Orthorhombic KNaPdF4 from first principles

This crystal was built from KNaNiF4 (I4mm; itself made from K2NiF4 by substitution) by replacing Ni by Pd.

How was it computed?
We optimised the atoms and lattice with plane-wave PBE in VASP, keeping the symmetry. For comparison we relaxed it with the machine-learned potential SevenNet-l3i5+D3(BJ) and r2SCAN (VASP).

Computing times, on virtual CPUs of a shared server
Method | k-points | Work | Runs | Total CPU time
PBE (VASP) | 4×5×5 | 4 cells of 14 atoms, relaxed | 32 | 5.7 h
r2SCAN (VASP) | 4×5×5 | 4 cells of 14 atoms, relaxed | 15 | 18 h
SevenNet-l3i5+D3(BJ) | n/a | 4 cells of 14 atoms, relaxed, some with phonons | 96 | 1.6 min
This crystal was computed as one of a series. A total includes any relaxation, mostly from another method's geometry, and further runs for band edges, spin states, other properties or references, whose cells and meshes can differ.

A machine-learned potential finds that this structure, once disturbed, distorts and gains at least 21 meV per atom. The relaxed crystal lies within 0.1 Å of the higher symmetry I4mm. In a test of crystals so near a higher symmetry, about one in twenty had stopped over 1 meV per atom short of its minimum.

Where are the atoms?
The crystal is orthorhombic (Fmm2). Its 14-atom cell in extended XYZ format, in Å:
14
Lattice="6.1314 0 0 0 0 6.1471 0 -6.2123 3.0736" pbc="T T T"
F 4.599 -6.14 4.61
F 4.599 -6.14 7.684
F 3.066 -2.167 3.074
F 3.066 -4.18 6.147
F 1.533 -6.14 7.684
F 1.533 -6.14 4.61
F 0 -2.167 6.147
F 0 -4.18 3.074
Na 3.066 -4.471 3.074
Na 0 -4.471 6.147
K 3.066 -1.726 6.147
K 0 -1.726 3.074
Pd 0 -0.025 6.147
Pd 3.066 -0.025 3.074

Pd has 6 F at 2.06 to 2.17 Å.

What is known of its stability?
At 0 K, SevenNet-l3i5+D3(BJ) finds it unstable, with imaginary vibration at the zone centre (down to 107i cm⁻¹).

What does the calculation predict?
Property | Method and value
Formation energy (eV/atom) | PBE gives −2.017
Volume per atom (Å³) | PBE gives 16.72, SevenNet-l3i5+D3(BJ) gives 16.24, r2SCAN gives 15.95

It has no band gap in PBE. Local-orbital PBE in the program CP2K has no result, as its relaxation didn't settle in 14 steps.